Magnetic moments of Dy2FeGa8 (P4/mmm)

The starting structure is Materials Project mp-1102259.

Method
VASP relaxed the atoms and the lattice in PBE, with PBE PAW potentials (Fe_pv, Ga_d, Dy_3), a 520 eV cutoff, Gaussian smearing of 0.1 eV and 5×5×3 k-points along the computed cell's own vectors. The spins are collinear and spin–orbit coupling is left out, so no moment has an orbital part. An atom's moment is the part within a sphere round it, so the atoms' moments needn't add up to the cell's. In a test, such moments on V to Ni lay typically 0.2 to 0.4 μB from measured ordered moments. In a test, a search of spin orders like the one below ended with antiparallel spins for three in four known antiferromagnets, and with parallel ones for seven in eight ferromagnets.

Computing times, on virtual CPUs of a shared server
Method | k-points | Work | Runs | Total CPU time
PBE (VASP) | 5×5×3 | 1 cell of 22 atoms, relaxed | 8 | 5.1 h
A total includes any relaxation, mostly from another method's geometry, and further runs for band edges, spin states, other properties or references, whose cells and meshes can differ.

The 4f electrons of Dy are frozen in the core, as in Dy³⁺, so no computed moment includes theirs. By Hund's rules the free ion has 10 μB, from spin and orbit together, and a crystal's field can lower that. The PBE formation energy is against the pure elements, each relaxed by the same method, and has no fitted corrections. In a test on known compounds, such values lay typically 0.05 eV per atom from measured enthalpies, and over 0.18 in one case of ten. It doesn't show whether the crystal is stable against other compounds.

Structure
The crystal is tetragonal (P4/mmm). Its 22-atom cell in fractional coordinates:
a, b, c = 5.995, 5.995, 11.19 Å; α, β, γ = 90°, 90°, 90°
Fe 0 0 0
Fe 0.5 0.5 0
Ga 0.75 0.75 0.1157
Ga 0.75 0.25 0.1157
Ga 0.75 0.75 0.8843
Ga 0.75 0.25 0.8843
Ga 0.75 0.75 0.5
Ga 0.75 0.25 0.5
Ga 0.5 0 0.3054
Ga 0.5 0 0.6946
Ga 0.25 0.25 0.1157
Ga 0.25 0.75 0.1157
Ga 0.25 0.25 0.8843
Ga 0.25 0.75 0.8843
Ga 0.25 0.25 0.5
Ga 0.25 0.75 0.5
Ga 0 0.5 0.3054
Ga 0 0.5 0.6946
Dy 0 0 0.3058
Dy 0 0 0.6942
Dy 0.5 0.5 0.3058
Dy 0.5 0.5 0.6942

Spin moments in μB, without the 4f electrons of Dy, in the same order of atoms:
PBE: 1.01 −1.01 0.00 0.00 0.00 0.00 0.00 0.00 0.00 0.00 0.00 0.00 0.00 0.00 0.00 0.00 0.00 0.00 0.03 0.03 −0.03 −0.03

Results
Net spin moment of the 22-atom cell, without the 4f electrons of Dy: PBE gives 0.00 μB
Formation energy: PBE gives −0.445 eV/atom
Volume: PBE gives 18.28 Å³ per atom

In PBE the state given has antiparallel spins that cancel, and no gap or one of under 0.1 eV. Its spins started with sizes of 3 μB on Fe. The cell was doubled to hold this order. The crystal was first relaxed from a start with parallel spins, and two other patterns of signs were then tried at that geometry. The lower lay 8 meV per atom of Fe below the first state, so it was relaxed in its turn and is the one given. The first had no atom with a moment of 0.1 μB or more, with a net moment of 0.00 μB for this cell. So small a difference leaves the true order open. The relaxation kept the symmetry of the atoms and their starting spins. Any distortions of under 0.02 Å were then averaged out.